Relaxed structures: SiO2

A uniaxial stress strained SiO2 along [100]. Positive strain is tensile. The atoms and the rest of the lattice relaxed, so that the only stress is the imposed one.

SiO2 (Cc), -1.5% uniaxial strain along [100], relaxed in PBEsol (VASP) (doubtful):
{"group": "Cc", "cell": {"a": 5.008, "b": 8.826, "c": 8.449, "beta": 90.82}, "sites": [["O", "4a", 0.2309, 0.3151, 0.7106], ["O", "4a", 0.2314, 0.2609, 0.2617], ["O", "4a", 0.3621, 0.0269, 0.7034], ["O", "4a", 0.3704, 0.1747, 0.9757], ["Si", "4a", 0.4233, 0.1485, 0.1625], ["Si", "4a", 0.4247, 0.1875, 0.7884]]}

SiO2 (Cc), -3% uniaxial strain along [100], relaxed in PBEsol (VASP) (doubtful):
{"group": "Cc", "cell": {"a": 4.932, "b": 8.795, "c": 8.446, "beta": 90.99}, "sites": [["O", "4a", 0.2369, 0.3207, 0.7099], ["O", "4a", 0.2378, 0.2628, 0.2636], ["O", "4a", 0.3544, 0.0288, 0.7021], ["O", "4a", 0.3665, 0.1749, 0.9757], ["Si", "4a", 0.4228, 0.1468, 0.1622], ["Si", "4a", 0.4244, 0.1884, 0.7887]]}

SiO2 (Cc), -4.5% uniaxial strain along [100], relaxed in PBEsol (VASP) (doubtful):
{"group": "Cc", "cell": {"a": 4.856, "b": 8.832, "c": 8.454, "beta": 90.44}, "sites": [["O", "4a", 0.2439, 0.3092, 0.7001], ["O", "4a", 0.2443, 0.277, 0.2629], ["O", "4a", 0.352, 0.0159, 0.7127], ["O", "4a", 0.3563, 0.1766, 0.9757], ["Si", "4a", 0.4226, 0.1561, 0.1619], ["Si", "4a", 0.4236, 0.1792, 0.7891]]}

SiO2 (Cc), -4.5% uniaxial strain along [100], other dimensions held, relaxed in PBEsol (VASP):
{"group": "Cc", "cell": {"a": 4.856, "b": 8.731, "c": 8.384, "beta": 91.47}, "sites": [["O", "4a", 0.2436, 0.3312, 0.7095], ["O", "4a", 0.2449, 0.2584, 0.2698], ["O", "4a", 0.3489, 0.0361, 0.6963], ["O", "4a", 0.3587, 0.1762, 0.9757], ["Si", "4a", 0.4219, 0.1414, 0.162], ["Si", "4a", 0.4248, 0.1938, 0.789]]}
